Relaxed structures: GeSi7

In GeSi7, every Ge atom was replaced by C or Sn. Each began in the structure of GeSi7, and the atoms and the lattice relaxed within its symmetry.

SnSi7 (P3m1), held on the lattice of GeSi7, relaxed in r2SCAN (VASP):
{"group": "P3m1", "cell": {"a": 3.848, "c": 12.726}, "sites": [["Si", "1a", 0, 0, 0.2665], ["Si", "1a", 0, 0, 0.7863], ["Si", "1a", 0, 0, 0.969], ["Si", "1c", "2/3", "1/3", 0.0269], ["Si", "1c", "2/3", "1/3", 0.2097], ["Si", "1c", "2/3", "1/3", 0.548], ["Si", "1c", "2/3", "1/3", 0.7286], ["Sn", "1a", 0, 0, 0.4651]]}
